Relaxed structures: Ga2PAs

Superlattices of Ga2PAs and Al2PAs were built with (001) interfaces. Each has n planes of Ga and then n of Al, and n was varied. Each stands free: its atoms and lattice relaxed, so the two kinds of layer share one in-plane lattice. The two pure crystals are given unstrained, in the same structure.

AlGaPAs (P-4m2), 2 + 2 superlattice, relaxed in PBEsol (VASP):
{"group": "P-4m2", "cell": {"a": 3.934, "c": 11.116}, "sites": [["Al", "2g", 0, 0.5, 0.1212], ["As", "2e", 0, 0, 0.2509], ["Ga", "2g", 0, 0.5, 0.6198], ["P", "1b", 0.5, 0.5, 0], ["P", "1c", 0.5, 0.5, 0.5]]}

AlGaPAs (Pmm2), 3 + 3 superlattice, relaxed in PBEsol (VASP):
{"group": "Pmm2", "cell": {"a": 3.933, "b": 3.934, "c": 16.677}, "sites": [["Al", "1b", 0, 0.5, 0.2471], ["Al", "1c", 0.5, 0, 0.0856], ["Al", "1c", 0.5, 0, 0.4204], ["As", "1a", 0, 0, 0.3337], ["As", "1a", 0, 0, 0.6671], ["As", "1a", 0, 0, 0.9991], ["Ga", "1b", 0, 0.5, 0.5811], ["Ga", "1b", 0, 0.5, 0.9129], ["Ga", "1c", 0.5, 0, 0.7531], ["P", "1d", 0.5, 0.5, 0.1663], ["P", "1d", 0.5, 0.5, 0.5008], ["P", "1d", 0.5, 0.5, 0.8329]]}

AlGaPAs (P-4m2), 4 + 4 superlattice, relaxed in PBEsol (VASP):
{"group": "P-4m2", "cell": {"a": 3.933, "c": 22.237}, "sites": [["Al", "2g", 0, 0.5, 0.1862], ["Al", "2g", 0, 0.5, 0.935], ["As", "1a", 0, 0, 0], ["As", "1d", 0, 0, 0.5], ["As", "2e", 0, 0, 0.251], ["Ga", "2g", 0, 0.5, 0.4355], ["Ga", "2g", 0, 0.5, 0.6843], ["P", "2f", 0.5, 0.5, 0.1256], ["P", "2f", 0.5, 0.5, 0.3756]]}
